Zr2Pt2PbSi (R3m)

This crystal was built from Zr2Pt2GeSi (R3m; itself made from TiPtGe by substitution) by replacing Ge by Pb.

Method
The geometry is from r2SCAN (VASP, 500 eV cutoff) under symmetry constraints. Single-point runs followed with the hybrid HSE06 (VASP).

Computing times, on virtual CPUs of a shared Intel Xeon server
Method | k-points | One run
r2SCAN (VASP) | 7×7×7 | not given
GLLB-SC (GPAW) | 7×7×7 | 3.1 min on 2 CPUs
HLE17 (VASP) | 7×7×7 | not given
HSE06 (VASP) | 4×4×4 | not given
HSEsol (VASP) | 4×4×4 | not given
One run is the wall time to compute the 6-atom cell from scratch, at fixed geometry with those k-points, plus any analysis of its bands, orbitals and charges, which differs between methods.

Spin-orbit coupling is left out of the gap, though the crystal holds Pb and Pt. A mobility here is the drift mobility that phonons alone allow, with no impurities, defects or alloy disorder; a Hall mobility can be 0.6 to 2 times that. It is from the Boltzmann equation at the r2SCAN geometry, with bands fitted to a separate HSE06 run and spin–orbit coupling added. The phonons and couplings are PBEsol's, as the program for them takes no meta-GGA. The phonons are adjusted to match the speeds of sound and zone-centre vibrations of r2SCAN (VASP), and PBEsol's permittivity is lowered by a rule tuned to measured ones. In tests with r2SCAN the mobility was 0.7 to 1.2 times the highest measured one for the purest crystals (Si, Ge, GaAs and InP). Across 33 crystals this ratio was typically 1.3, as it was with PBEsol, and between 0.8 and 5 in four cases out of five. A change of under about 10% can be numerical.

Structure
Trigonal, R3m (No. 160, hexagonal axes), with a = 4.435 Å, c = 21.948 Å
Si 3a (0, 0, 0.7491)
Pb 3a (0, 0, 0.2489)
Zr 3a (0, 0, 0.0027), 3a (0, 0, 0.4964)
Pt 3a (0, 0, 0.1204), 3a (0, 0, 0.6325)

Stability
At 0 K, r2SCAN finds no imaginary vibration at the zone centre.

Properties
Property | Method and value
Band gap (eV) | r2SCAN gives 1.04, HSE06 gives 1.24
Formation energy (eV/atom) | r2SCAN gives −0.998
Volume per atom (Å³) | r2SCAN gives 20.77
Electron mobility at 300 K (mean over directions), in cm²/(V s) | r2SCAN gives 67.3

In r2SCAN the gap is indirect; the valence edge is mainly Zr d and Pt p; the conduction edge is mainly Pt d and Zr d. HLE17 in the program VASP disagrees on the band gap, giving 0.72 eV.